Relaxed structures: FePtPdNi

Biaxial strain was applied to FePtPdNi in the (10-10) plane. Positive strain is tensile. The atoms and the rest of the lattice relaxed, so that the only stress is the imposed one.

FePtPdNi (R3m), -2% biaxial strain in the (10-10) plane, spin-polarized, relaxed in PBEsol (VASP):
{"group": "Cm", "cell": {"a": 4.708, "b": 2.616, "c": 8.443, "beta": 99.83}, "sites": [["Fe", "2a", 0.4968, 0.5, 0.9874], ["Ni", "2a", 0.2534, 0, 0.7657], ["Pd", "2a", 0.2458, 0.5, 0.2334], ["Pt", "2a", 0.0039, 0.5, 0.5136]]}

FePtPdNi (R3m), -1% biaxial strain in the (10-10) plane, spin-polarized, relaxed in PBEsol (VASP):
{"group": "Cm", "cell": {"a": 4.664, "b": 2.642, "c": 8.535, "beta": 100.05}, "sites": [["Fe", "2a", 0.4964, 0.5, 0.9876], ["Ni", "2a", 0.2542, 0, 0.7654], ["Pd", "2a", 0.2452, 0.5, 0.2334], ["Pt", "2a", 0.0042, 0.5, 0.5136]]}

FePtPdNi (R3m), +1% biaxial strain in the (10-10) plane, spin-polarized, relaxed in PBEsol (VASP):
{"group": "Cm", "cell": {"a": 4.584, "b": 2.696, "c": 8.721, "beta": 100.52}, "sites": [["Fe", "2a", 0.4955, 0.5, 0.9878], ["Ni", "2a", 0.2561, 0, 0.7651], ["Pd", "2a", 0.2436, 0.5, 0.2333], ["Pt", "2a", 0.0049, 0.5, 0.5138]]}

FePtPdNi (R3m), +2% biaxial strain in the (10-10) plane, spin-polarized, relaxed in PBEsol (VASP):
{"group": "Cm", "cell": {"a": 4.548, "b": 2.722, "c": 8.814, "beta": 100.77}, "sites": [["Fe", "2a", 0.495, 0.5, 0.9878], ["Ni", "2a", 0.2573, 0, 0.765], ["Pd", "2a", 0.2425, 0.5, 0.2332], ["Pt", "2a", 0.0052, 0.5, 0.514]]}

FePtPdNi (R3m), +2% biaxial strain in the (10-10) plane, other dimensions held, spin-polarized, relaxed in PBEsol (VASP):
{"group": "Cm", "cell": {"a": 4.623, "b": 2.722, "c": 8.796, "beta": 100.09}, "sites": [["Fe", "2a", 0.0044, 0, 0.0121], ["Ni", "2a", 0.2435, 0.5, 0.2349], ["Pd", "2a", 0.2574, 0, 0.767], ["Pt", "2a", 0.4947, 0, 0.486]]}
